Relaxed structures: V6PtAl

In V6PtAl, every V atom was replaced by Mn, Ta or W. Each began in the structure of V6PtAl, and the atoms and the lattice relaxed within its symmetry.

V6PtAl (Pm-3), relaxed in PBEsol (VASP):
{"group": "Pm-3", "cell": {"a": 4.749}, "sites": [["Al", "1b", 0.5, 0.5, 0.5], ["Pt", "1a", 0, 0, 0], ["V", "6f", 0, 0.5, 0.2491]]}

Mn6PtAl (Pm-3), spin-polarized, relaxed in PBEsol (VASP):
{"group": "Pm-3", "cell": {"a": 4.508}, "sites": [["Al", "1b", 0.5, 0.5, 0.5], ["Mn", "6f", 0, 0.5, 0.2606], ["Pt", "1a", 0, 0, 0]]}

Ta6PtAl (Pm-3), relaxed in r2SCAN (VASP):
{"group": "Pm-3", "cell": {"a": 5.173}, "sites": [["Al", "1b", 0.5, 0.5, 0.5], ["Pt", "1a", 0, 0, 0], ["Ta", "6f", 0, 0.5, 0.2492]]}

W6PtAl (Pm-3), relaxed in r2SCAN (VASP):
{"group": "Pm-3", "cell": {"a": 4.995}, "sites": [["Al", "1b", 0.5, 0.5, 0.5], ["Pt", "1a", 0, 0, 0], ["W", "6f", 0, 0.5, 0.2536]]}

Ta6PtAl (Pm-3), held on the lattice of V6PtAl, relaxed in r2SCAN (VASP):
{"group": "Pm-3", "cell": {"a": 4.781}, "sites": [["Al", "1b", 0.5, 0.5, 0.5], ["Pt", "1a", 0, 0, 0], ["Ta", "6f", 0, 0.5, 0.2499]]}

Ta6PtAl (Pm-3), held on the lattice of V6PtAl, relaxed in PBEsol (VASP):
{"group": "Pm-3", "cell": {"a": 4.749}, "sites": [["Al", "1b", 0.5, 0.5, 0.5], ["Pt", "1a", 0, 0, 0], ["Ta", "6f", 0, 0.5, 0.2499]]}
